Relaxed structures: Mg2Cu2SnSb

Films of Mg2Cu2SnSb with (100) faces were cut to different thicknesses. Each has the bulk's composition, and bare surfaces. Indices refer to the conventional cell of the ordered crystal (Pmn21). On the cubic axes of the simpler crystal in which Sb and Sn aren't told apart, (100) is of the type {110}. The in-plane lattice was held at the bulk's, and all atoms relaxed.

Mg2Cu2SnSb (Pmn21), relaxed in r2SCAN (VASP):
{"group": "Pmn2_1", "cell": {"a": 4.347, "b": 8.757, "c": 6.174}, "sites": [["Cu", "2a", 0, 0.3742, 0.0041], ["Cu", "2a", 0, 0.8752, 0.9962], ["Mg", "2a", 0, 0.1304, 0.7485], ["Mg", "2a", 0, 0.6194, 0.7528], ["Sb", "2a", 0, 0.1234, 0.2474], ["Sn", "2a", 0, 0.6256, 0.251]]}

Mg2Cu2SnSb (Pmn21), relaxed in PBEsol (GPAW):
{"group": "Pmn2_1", "cell": {"a": 4.33, "b": 8.722, "c": 6.15}, "sites": [["Cu", "2a", 0, 0.374, 0.0039], ["Cu", "2a", 0, 0.8754, 0.9963], ["Mg", "2a", 0, 0.13, 0.7485], ["Mg", "2a", 0, 0.6198, 0.7528], ["Sb", "2a", 0, 0.1234, 0.2475], ["Sn", "2a", 0, 0.6258, 0.251]]}

The (100) surface of Mg2Cu2SnSb (Pmn21), 4.3 Å film, relaxed in r2SCAN (VASP):
12
Lattice="6.1737 0 0 0 8.7568 0 0 0 15.1668" pbc="T T F"
Sb 1.587 0.016 6.445
Mg 4.621 0.001 6.528
Sn 1.579 4.376 6.477
Mg 4.632 4.392 6.488
Cu 3.056 2.19 6.634
Cu 3.046 6.582 6.602
Cu 6.143 8.756 8.533
Mg 1.534 2.188 8.638
Cu 6.133 4.364 8.565
Sb 4.673 2.173 8.722
Mg 1.545 6.554 8.679
Sn 4.666 6.57 8.689

The (100) surface of Mg2Cu2SnSb (Pmn21), 4.3 Å film, relaxed in PBEsol (GPAW):
12
Lattice="6.1499 0 0 0 8.7223 0 0 0 15.1668" pbc="T T F"
Sb 1.579 0.016 6.466
Mg 4.617 0.002 6.491
Sn 1.575 4.358 6.504
Mg 4.617 4.373 6.461
Cu 3.04 2.178 6.628
Cu 3.023 6.559 6.595
Cu 6.115 0.003 8.539
Cu 6.098 4.344 8.572
Mg 1.542 2.179 8.676
Sb 4.654 2.164 8.701
Mg 1.542 6.53 8.705
Sn 4.65 6.545 8.663

The (100) surface of Mg2Cu2SnSb (Pmn21), 6.5 Å film, relaxed in r2SCAN (VASP):
18
Lattice="6.1737 0 0 0 8.7568 0 0 0 17.3337" pbc="T T F"
Sb 1.54 0.01 6.314
Sn 1.584 4.376 6.461
Mg 4.674 8.736 6.544
Cu 2.991 2.161 6.578
Mg 4.634 4.4 6.559
Cu 2.98 6.607 6.593
Cu 0.093 0.005 8.667
Mg 1.537 2.116 8.667
Sb 4.685 2.16 8.667
Cu 0.08 4.365 8.667
Mg 1.512 6.638 8.667
Sn 4.677 6.583 8.667
Cu 2.98 6.607 10.741
Cu 2.991 2.161 10.755
Mg 4.634 4.4 10.774
Mg 4.674 8.736 10.79
Sn 1.584 4.376 10.873
Sb 1.54 0.01 11.02

The (100) surface of Mg2Cu2SnSb (Pmn21), 6.5 Å film, relaxed in PBEsol (GPAW):
18
Lattice="6.1499 0 0 0 8.7223 0 0 0 17.3337" pbc="T T F"
Sb 1.535 0.01 6.341
Sn 1.587 4.358 6.487
Mg 4.628 4.385 6.523
Mg 4.664 8.701 6.503
Cu 2.989 2.15 6.571
Cu 2.97 6.581 6.586
Cu 0.075 0.01 8.667
Mg 1.533 2.11 8.667
Sb 4.649 2.154 8.667
Cu 0.058 4.341 8.667
Mg 1.499 6.608 8.667
Sn 4.641 6.558 8.667
Cu 2.97 6.581 10.747
Cu 2.989 2.15 10.763
Sn 1.587 4.358 10.847
Mg 4.628 4.385 10.81
Mg 4.664 8.701 10.831
Sb 1.535 0.01 10.993

The (100) surface of Mg2Cu2SnSb (Pmn21), 8.7 Å film, relaxed in r2SCAN (VASP):
24
Lattice="6.1737 0 0 0 8.7568 0 0 0 19.5005" pbc="T T F"
Sb 1.514 0.035 6.382
Sn 1.555 4.38 6.413
Mg 4.623 4.432 6.497
Mg 4.669 8.73 6.529
Cu 2.984 2.186 6.606
Cu 2.96 6.61 6.574
Sb 4.686 2.182 8.591
Sn 4.665 6.568 8.597
Cu 0.086 0.003 8.678
Mg 1.551 2.216 8.707
Cu 0.039 4.371 8.658
Mg 1.539 6.544 8.706
Cu 3.173 2.186 10.823
Mg 4.626 4.402 10.794
Cu 3.126 6.575 10.843
Mg 4.638 8.73 10.794
Sb 1.599 0.008 10.909
Sn 1.578 4.378 10.903
Cu 6.071 0.004 12.894
Cu 6.047 4.336 12.927
Mg 1.582 2.216 12.971
Mg 1.536 6.514 13.003
Sb 4.601 2.154 13.119
Sn 4.641 6.566 13.088

The (100) surface of Mg2Cu2SnSb (Pmn21), 8.7 Å film, relaxed in PBEsol (GPAW):
24
Lattice="6.1499 0 0 0 8.7223 0 0 0 19.5005" pbc="T T F"
Sb 1.511 0.034 6.409
Sn 1.55 4.364 6.436
Mg 4.615 4.411 6.478
Mg 4.652 8.698 6.506
Cu 2.979 2.176 6.601
Cu 2.953 6.583 6.576
Sb 4.661 2.175 8.596
Sn 4.643 6.543 8.604
Cu 0.072 0.007 8.678
Mg 1.547 2.201 8.71
Cu 0.034 4.353 8.662
Mg 1.533 6.526 8.71
Cu 3.147 2.174 10.822
Mg 4.608 4.377 10.791
Cu 3.109 6.55 10.839
Mg 4.622 8.702 10.791
Sb 1.586 0.005 10.905
Sn 1.568 4.36 10.897
Cu 6.054 0.004 12.899
Cu 6.028 4.32 12.925
Mg 1.577 2.205 12.995
Mg 1.54 6.492 13.022
Sb 4.586 2.147 13.091
Sn 4.625 6.538 13.064
